In3AlAs2Sb2 (P3m1)

In3AlAs2Sb2 was modelled from In3GaN2Sb2 (P3m1; itself made from InN by substitution) by replacing N by As, then replacing Ga by Al.

How was it computed?
We optimised the atoms and lattice with plane-wave r2SCAN in VASP, keeping the symmetry. For comparison we relaxed it with PBEsol (VASP) and the machine-learned potential MACE-MPA-0.

Computing times, on virtual CPUs of a shared Intel Xeon server
Method | k-points | One run
r2SCAN (VASP) | 10×10×3 | not given
r2SCAN (GPAW) | 10×10×3 | 8.2 min on 8 CPUs
PBEsol (VASP) | 10×10×3 | not given
r2SCAN+D3(BJ) (GPAW) | 10×10×3 | 5 min on 4 CPUs
MGGAC (VASP) | 10×10×3 | not given
PBEsol0 (VASP) | 6×6×2 | not given
HSE06 (VASP) | 10×10×4 | not given
MACE-MPA-0 | n/a | under 1 s on 1 CPU
One run is the wall time to compute the 8-atom cell from scratch, at fixed geometry with those k-points, plus any analysis of its bands, orbitals and charges, which differs between methods. HSE06 (VASP) takes its exact exchange from every second k-point along each axis.

Where are the atoms?
The crystal is trigonal (P3m1). Its primitive cell in JSON:
{"lattice_angstrom": [[4.3882, 0.0, 0.0], [-2.1941, 3.8003, 0.0], [0.0, 0.0, 14.515]], "species": ["As", "As", "Al", "In", "In", "In", "Sb", "Sb"], "fractional": [[0.0, 0.0, 0.9223], [0.6667, 0.3333, 0.7055], [0.0, 0.0, 0.7522], [0.0, 0.0, 0.2525], [0.6667, 0.3333, 0.9817], [0.6667, 0.3333, 0.5225], [0.0, 0.0, 0.4464], [0.6667, 0.3333, 0.1769]]}

What does the calculation predict?
Method | Formation energy (eV/atom) | Volume per atom (Å³) | Bulk modulus (GPa)
r2SCAN | −0.293 | 30.26 | n/a
PBEsol | −0.123 | 29.91 | n/a
MACE-MPA-0 | −0.174 | 31.12 | 45

It has no band gap in r2SCAN. It has none in HSE06 either. MGGAC in the program VASP disagrees on the band gap, giving 0.61 eV. The hybrid PBEsol0 in the program VASP disagrees on the band gap, giving 0.44 eV.

What is known of its stability?
At 0 K, MACE-MPA-0 finds no imaginary vibration in a supercell of 32 atoms.